Relaxed structures: YPd2Si

One point defect at a time was put into YPd2Si: Si vacancy; Y interstitial; Pd interstitial. The perfect cell has 32 atoms. Its lattice was held, and the atoms relaxed.

A neutral Si vacancy in YPd2Si (P63/mmc), 32-atom cell, relaxed in r2SCAN:
{"group": "P-3m1", "cell": {"a": 8.53, "c": 9.141}, "sites": [["Pd", "2d", "1/3", "2/3", 0.0867], ["Pd", "2d", "1/3", "2/3", 0.4261], ["Pd", "6i", 0.167, 0.334, 0.575], ["Pd", "6i", 0.1706, 0.3412, 0.9259], ["Si", "1b", 0, 0, 0.5], ["Si", "3e", 0, 0.5, 0], ["Si", "3f", 0, 0.5, 0.5], ["Y", "2d", "1/3", "2/3", 0.7537], ["Y", "6i", 0.1646, 0.3291, 0.2484]]}

A neutral Si vacancy in YPd2Si (P63/mmc), 32-atom cell, relaxed in PBEsol:
{"group": "P-3m1", "cell": {"a": 8.483, "c": 9.021}, "sites": [["Pd", "2d", "1/3", "2/3", 0.0864], ["Pd", "2d", "1/3", "2/3", 0.425], ["Pd", "6i", 0.167, 0.334, 0.576], ["Pd", "6i", 0.1699, 0.3397, 0.9248], ["Si", "1b", 0, 0, 0.5], ["Si", "3e", 0, 0.5, 0], ["Si", "3f", 0, 0.5, 0.5], ["Y", "2d", "1/3", "2/3", 0.7539], ["Y", "6i", 0.1646, 0.3292, 0.2482]]}

A neutral Y interstitial in YPd2Si (P63/mmc), 32-atom cell, relaxed in r2SCAN:
{"group": "P-6m2", "cell": {"a": 8.53, "c": 9.141}, "sites": [["Pd", "2h", "1/3", "2/3", 0.2039], ["Pd", "2i", "2/3", "1/3", 0.3189], ["Pd", "6n", 0.1623, 0.3247, 0.3258], ["Pd", "6n", 0.3349, 0.1674, 0.1648], ["Si", "2g", 0, 0, 0.335], ["Si", "6n", 0.5016, 0.0032, 0.2543], ["Y", "1a", 0, 0, 0], ["Y", "1d", "1/3", "2/3", 0.5], ["Y", "1e", "2/3", "1/3", 0], ["Y", "3j", 0.1938, 0.3875, 0], ["Y", "3k", 0.3539, 0.177, 0.5]]}

A neutral Y interstitial in YPd2Si (P63/mmc), 32-atom cell, relaxed in PBEsol:
{"group": "P-6m2", "cell": {"a": 8.483, "c": 9.021}, "sites": [["Pd", "2h", "1/3", "2/3", 0.2021], ["Pd", "2i", "2/3", "1/3", 0.3198], ["Pd", "6n", 0.163, 0.326, 0.3276], ["Pd", "6n", 0.3338, 0.1669, 0.1654], ["Si", "2g", 0, 0, 0.3339], ["Si", "6n", 0.5018, 0.0035, 0.2544], ["Y", "1a", 0, 0, 0], ["Y", "1d", "1/3", "2/3", 0.5], ["Y", "1e", "2/3", "1/3", 0], ["Y", "3j", 0.1928, 0.3855, 0], ["Y", "3k", 0.3535, 0.1768, 0.5]]}

A neutral Pd interstitial in YPd2Si (P63/mmc), 32-atom cell, relaxed in r2SCAN:
{"group": "P-6m2", "cell": {"a": 8.53, "c": 9.141}, "sites": [["Pd", "1a", 0, 0, 0], ["Pd", "2h", "1/3", "2/3", 0.198], ["Pd", "2i", "2/3", "1/3", 0.3228], ["Pd", "6n", 0.1648, 0.3297, 0.3271], ["Pd", "6n", 0.3332, 0.1666, 0.1714], ["Si", "2g", 0, 0, 0.2707], ["Si", "6n", 0.5023, 0.0046, 0.2496], ["Y", "1d", "1/3", "2/3", 0.5], ["Y", "1e", "2/3", "1/3", 0], ["Y", "3j", 0.1848, 0.3696, 0], ["Y", "3k", 0.3361, 0.1681, 0.5]]}

A neutral Pd interstitial in YPd2Si (P63/mmc), 32-atom cell, relaxed in PBEsol:
{"group": "P-6m2", "cell": {"a": 8.483, "c": 9.021}, "sites": [["Pd", "1a", 0, 0, 0], ["Pd", "2h", "1/3", "2/3", 0.1964], ["Pd", "2i", "2/3", "1/3", 0.3244], ["Pd", "6n", 0.1652, 0.3305, 0.3287], ["Pd", "6n", 0.3326, 0.1663, 0.17], ["Si", "2g", 0, 0, 0.2732], ["Si", "6n", 0.5026, 0.0052, 0.2501], ["Y", "1d", "1/3", "2/3", 0.5], ["Y", "1e", "2/3", "1/3", 0], ["Y", "3j", 0.1847, 0.3694, 0], ["Y", "3k", 0.336, 0.168, 0.5]]}
